Relaxed structures: Co2Pt2Ni5

Films of Co2Pt2Ni5 were cut with (001) or (100) faces. Each has the bulk's composition, and bare surfaces. Indices refer to the conventional cell of the ordered crystal (C2/m). The in-plane lattice was held at the bulk's, and all atoms relaxed.

The (001) surface of Co2Pt2Ni5 (C2/m), 10.8 Å film, spin-polarized, relaxed in r2SCAN:
18
Lattice="3.6288 0 0 -1.8144 5.3918 0 0 0 21.998" pbc="T T F"
Pt 1.814 1.796 6.489
Ni 0 3.647 6.596
Co 1.814 5.364 6.583
Ni 0 1.862 8.237
Ni 1.814 3.657 8.303
Ni 0 5.363 8.285
Co 0 3.676 10.047
Pt 1.814 1.799 10.061
Ni 1.814 5.378 10.084
Ni 1.814 0.075 11.914
Pt 1.814 3.655 11.937
Co 0 1.778 11.951
Ni 0 0.091 13.713
Ni 1.814 1.796 13.695
Ni 0 3.592 13.761
Co 1.814 0.089 15.415
Ni 0 1.807 15.402
Pt 1.814 3.657 15.509

The (001) surface of Co2Pt2Ni5 (C2/m), 10.8 Å film, spin-polarized, relaxed in PBEsol:
18
Lattice="3.576 0 0 -1.788 5.3715 0 0 0 21.998" pbc="T T F"
Pt 1.788 1.796 6.488
Ni 0 3.669 6.608
Co 1.788 5.338 6.633
Ni 0 1.821 8.256
Ni 1.788 3.635 8.299
Ni 0 5.352 8.285
Pt 1.788 1.794 10.069
Co 0 3.661 10.058
Ni 1.788 5.359 10.078
Ni 1.788 0.074 11.92
Co 0 1.772 11.94
Pt 1.788 3.639 11.929
Ni 0 0.081 13.713
Ni 1.788 1.798 13.699
Ni 0 3.612 13.742
Co 1.788 0.095 15.365
Ni 0 1.764 15.39
Pt 1.788 3.637 15.51

The (100) surface of Co2Pt2Ni5 (C2/m), 10.2 Å film, spin-polarized, relaxed in r2SCAN:
18
Lattice="3.6288 0 0 0 5.7255 0 0 0 22.6917" pbc="T T F"
Ni 1.814 3.159 6.593
Ni 0 4.618 7.194
Co 1.814 0.563 7.55
Pt 0 2.287 8.066
Ni 1.814 3.999 8.811
Pt 0 0.001 9.406
Co 1.814 1.76 9.991
Ni 0 3.423 10.529
Ni 1.814 5.113 11.092
Ni 0 1.216 11.6
Ni 1.814 2.905 12.163
Co 0 4.569 12.701
Pt 1.814 0.602 13.285
Ni 0 2.329 13.881
Pt 1.814 4.042 14.626
Co 0 0.04 15.142
Ni 1.814 1.711 15.497
Ni 0 3.169 16.098

The (100) surface of Co2Pt2Ni5 (C2/m), 10.2 Å film, spin-polarized, relaxed in PBEsol:
18
Lattice="3.576 0 0 0 5.7113 0 0 0 22.6917" pbc="T T F"
Ni 1.788 3.075 6.616
Ni 0 4.612 7.202
Co 1.788 0.541 7.673
Pt 0 2.285 8.099
Ni 1.788 4 8.833
Pt 0 0.013 9.41
Co 1.788 1.766 9.975
Ni 0 3.415 10.529
Ni 1.788 5.105 11.088
Ni 0 1.208 11.604
Ni 1.788 2.898 12.162
Co 0 4.547 12.717
Pt 1.788 0.588 13.281
Ni 0 2.312 13.859
Pt 1.788 4.028 14.593
Co 0 0.061 15.019
Ni 1.788 1.701 15.489
Ni 0 3.238 16.075
